Crystal record: AgLi7O4 (Cm)

This crystal was built from NaLi7O4 (Cm; itself made from Li2O by substitution) by replacing Na by Ag.

Method
Quantum ESPRESSO relaxed the cell in PBEsol, with GBRV 1.5 ultrasoft PBEsol pseudopotentials, cutoffs of 50 Ry for the orbitals and 400 Ry for the density, and Gaussian smearing of 0.02 eV. That geometry also served for the hybrid HSEsol (VASP). A copy was also relaxed with the machine-learned potential SevenNet-0.

Computing times, on virtual CPUs of a shared server
Method | k-points | One run
PBEsol (Quantum ESPRESSO) | 8×8×4 | 3 min on 8 CPUs
LAK (VASP) | 8×8×4 | not given
HSEsol (VASP) | 4×4×2 | not given
SevenNet-0 | n/a | under 1 s on 1 CPU
One run is the wall time to compute the 12-atom cell from scratch, at fixed geometry with those k-points, plus any analysis of its bands, orbitals and charges, which differs between methods.

Properties
Property | Method and value
Band gap (eV) | PBEsol gives 2.11, HSEsol gives 3.60
Formation energy (eV/atom) | PBEsol gives −1.569, SevenNet-0 gives −1.541
Volume per atom (Å³) | PBEsol gives 9.17, SevenNet-0 gives 9.68
Bulk modulus (GPa) | SevenNet-0 gives 65
Harmonic-mean electron mass (m_e) | PBEsol gives 0.638

In PBEsol the gap is nearly direct; the valence edge is mainly O p and Ag d. Local-orbital PBE in the program CP2K has no result, as its relaxation didn't settle in 14 steps.

Stability
At 0 K, SevenNet-0 finds no imaginary vibration at the zone centre.

Structure
data_AgLi7O4
_symmetry_space_group_name_H-M 'Cm'
_symmetry_Int_Tables_number 8
_cell_length_a 11.972
_cell_length_b 3.248
_cell_length_c 5.741
_cell_angle_alpha 90
_cell_angle_beta 99.73
_cell_angle_gamma 90
loop_
_atom_site_label
_atom_site_fract_x
_atom_site_fract_y
_atom_site_fract_z
Li1 0.6866 0 0.5471
Li2 0.573 0 0.1928
Li3 0.1898 0 0.0829
Li4 0.0618 0 0.6904
Li5 0.9525 0 0.3001
Li6 0.7731 0 0.9271
Li7 0.3227 0 0.4143
O1 0.0332 0 0.0329
O2 0.5065 0 0.4804
O3 0.2294 0 0.7483
O4 0.7543 0 0.2514
Ag1 0.4172 0 0.8324